Relaxed structures: Sc3BiTe2

In Sc3BiTe2, every Te atom was replaced by S or Se. Each began in the structure of Sc3BiTe2, and the atoms and the lattice relaxed within its symmetry.

Sc3BiTe2 (Immm), relaxed in PBEsol (VASP):
{"group": "Immm", "cell": {"a": 4.14, "b": 5.855, "c": 12.405}, "sites": [["Bi", "2a", 0, 0, 0], ["Sc", "2d", 0, 0.5, 0], ["Sc", "4j", 0, 0.5, 0.3316], ["Te", "4i", 0, 0, 0.334]]}

Sc3BiS2 (Immm), relaxed in PBEsol (VASP):
{"group": "Immm", "cell": {"a": 3.792, "b": 5.527, "c": 11.512}, "sites": [["Bi", "2a", 0, 0, 0], ["S", "4i", 0, 0, 0.3393], ["Sc", "2d", 0, 0.5, 0], ["Sc", "4j", 0, 0.5, 0.3088]]}

Sc3BiSe2 (Immm), relaxed in PBEsol (VASP):
{"group": "Immm", "cell": {"a": 3.933, "b": 5.631, "c": 11.842}, "sites": [["Bi", "2a", 0, 0, 0], ["Sc", "2d", 0, 0.5, 0], ["Sc", "4j", 0, 0.5, 0.3166], ["Se", "4i", 0, 0, 0.3379]]}

Sc3BiSe2 (Immm), held on the lattice of Sc3BiTe2, relaxed in r2SCAN (VASP):
{"group": "Immm", "cell": {"a": 4.198, "b": 5.937, "c": 12.581}, "sites": [["Bi", "2a", 0, 0, 0], ["Sc", "2d", 0, 0.5, 0], ["Sc", "4j", 0, 0.5, 0.3201], ["Se", "4i", 0, 0, 0.3341]]}

Sc3BiSe2 (Immm), held on the lattice of Sc3BiTe2, relaxed in PBEsol (VASP):
{"group": "Immm", "cell": {"a": 4.14, "b": 5.855, "c": 12.405}, "sites": [["Bi", "2a", 0, 0, 0], ["Sc", "2d", 0, 0.5, 0], ["Sc", "4j", 0, 0.5, 0.3175], ["Se", "4i", 0, 0, 0.3357]]}
